Tetragonal Li2BaHfO4 from first principles

This crystal was built from Li2BaTiO4 (I-42m) by replacing Ti by Hf.

Method
Our DFT code relaxed the cell in HSE06, with our DFT code's soft PAW datasets, plane waves to 420 eV, Gaussian smearing of 0.02 eV. That geometry also served for RPA@r2SCAN (VASP). A copy was also relaxed with r2SCAN (our DFT code).

Computing times, on virtual CPUs of a shared AMD EPYC server
Method | k-points | One run
HSE06 (our DFT code) | 6×6×6 | 76 s on 2 CPUs
HSE06 (VASP) | 3×3×3 | not given
r2SCAN (our DFT code) | 6×6×6 | 36 s on 1 CPU
rSCAN (GPAW) | 6×6×6 | not given
MGGAC (VASP) | 6×6×6 | not given
DD-RSH-CAM (VASP) | 3×3×3 | not given
RPA@r2SCAN (VASP) | n/a | not given
HSE06+BSE (VASP) | 6×6×6 | not given
One run is the wall time to compute the 8-atom cell from scratch, at fixed geometry with those k-points, plus any analysis of its bands, orbitals and charges, which differs between methods. One run of DD-RSH-CAM (VASP) leaves out the run for its permittivity. Semilocal runs correct the energies, forces and stresses of HSE06 (VASP) for a coarse k-mesh, and a single run's time leaves them out. The time of a method with +BSE in its name includes its semilocal bands and screening, but not the run whose gap it borrows. The RPA's time for a cell covers about twenty starts of its program, on the primitive cell and several k-meshes, which count as one run.

The RPA's numerical error is about 5 meV per atom in a crystal with a clear gap and 15 in one without, or at times three times that, so it doesn't resolve smaller differences.

Properties
Band gap (eV): HSE06 gives 5.53, r2SCAN gives 4.61
Formation energy (eV/atom): HSE06 gives −2.737, r2SCAN gives −2.884, RPA@r2SCAN gives −2.899
Volume per atom (Å³): HSE06 gives 14.05, r2SCAN gives 14.03
Harmonic-mean electron mass (m_e): r2SCAN gives 0.573
Harmonic-mean hole mass (m_e): r2SCAN gives 1.45

In HSE06 the gap is indirect. The hybrid DD-RSH-CAM in the program VASP disagrees on the band gap, giving 7.16 eV. Excitons were added by the Bethe-Salpeter equation (HSE06+BSE, in VASP), on PBEsol bands moved rigidly to the gap of HSE06. The equation's k-mesh and limited bands can put its refractive index 5% off, or 10% near the absorption edge. HSE06's gap is often 1 to 3 eV too narrow in a wide-gap crystal, and about 1 eV in a thin film, which puts the excitons too low by as much, and an index up to 15% too high. In HSE06+BSE, the mean refractive index at 589 nm is 1.98.

Stability
At 0 K, HSE06 finds no imaginary vibration at the zone centre.

Structure
data_Li2BaHfO4
_symmetry_space_group_name_H-M 'I-42m'
_symmetry_Int_Tables_number 121
_cell_length_a 5.548
_cell_length_b 5.548
_cell_length_c 7.303
_cell_angle_alpha 90
_cell_angle_beta 90
_cell_angle_gamma 90
loop_
_atom_site_label
_atom_site_fract_x
_atom_site_fract_y
_atom_site_fract_z
Li1 0 0.5 0.25
O1 0.2007 0.2007 0.3406
Hf1 0 0 0.5
Ba1 0 0 0

Ba has 8 O at 2.62 to 2.94 Å; Li has 4 O at 2.11 Å; Hf has 4 O at 1.96 Å.